Orthorhombic MgSc5Ni3Au3 from first principles

MgSc5Ni3Au3 was derived from MgSc5Cu6 (Immm) by replacing 50% of the Cu by Ni in an ordered pattern, then replacing Cu by Au.

Method
r2SCAN: meta-GGA DFT (our DFT code), gave the structure
HSE06: hybrid DFT (our DFT code), at the r2SCAN geometry
PBEsol: plane-wave DFT (our DFT code), relaxed for itself
PET-OMat-S: machine-learned potential, relaxed for itself

Computing times, on virtual CPUs of a shared AMD EPYC server
Method | k-points | One run
r2SCAN (our DFT code) | 8×8×8 | 2.3 min on 2 CPUs
r2SCAN (VASP) | 8×8×8 | not given
PBEsol (our DFT code) | 8×8×8 | 2.6 min on 1 CPU
MS-B86bl (VASP) | 8×8×8 | not given
r2SCAN (our DFT code, second run) | 8×8×8 | 76 s on 2 CPUs
HSE06 (our DFT code) | 8×8×8 | 1.9 min on 16 CPUs
HSE12s (our DFT code) | 8×8×8 | 1.7 min on 16 CPUs
PET-OMat-S | n/a | under 1 s on 1 CPU
One run is the wall time to compute the 12-atom cell from scratch, at fixed geometry with those k-points, plus any analysis of its bands, orbitals and charges, which differs between methods.

The properties listed below are for a state with no moment on Ni. HSE06 tends to make a metal's bands too wide and its moments too large, so a GGA is often nearer to measurement. The density of states is a broadened average over interpolated bands, and can be 20% or more from the value at the Fermi level itself.

Structure
data_MgSc5Ni3Au3
_symmetry_space_group_name_H-M 'Imm2'
_symmetry_Int_Tables_number 44
_cell_length_a 4.603
_cell_length_b 13.883
_cell_length_c 6.526
_cell_angle_alpha 90
_cell_angle_beta 90
_cell_angle_gamma 90
loop_
_atom_site_label
_atom_site_fract_x
_atom_site_fract_y
_atom_site_fract_z
Mg1 0 0 0.497
Sc1 0 0 0.9991
Sc2 0 0.3377 0.0016
Sc3 0 0.3326 0.5011
Ni1 0.5 0 0.2239
Au1 0 0.5 0.2542
Ni2 0 0.1783 0.7623
Au2 0 0.1691 0.248

Properties
Property | Method and value
Formation energy (eV/atom) | r2SCAN gives −0.605, PBEsol gives −0.597, PET-OMat-S gives −0.595
Volume per atom (Å³) | r2SCAN gives 17.37, PBEsol gives 17.01, PET-OMat-S gives 17.68
Bulk modulus (GPa) | PET-OMat-S gives 96
Density of states within 0.4 eV of E_F (states/eV per atom) | r2SCAN gives 0.60, HSE06 gives 0.49, PBEsol gives 0.64

It has no band gap in r2SCAN. It has none in HSE06 or HSE12s either.

Stability
At 0 K, PET-OMat-S finds no imaginary vibration in a supercell of 48 atoms.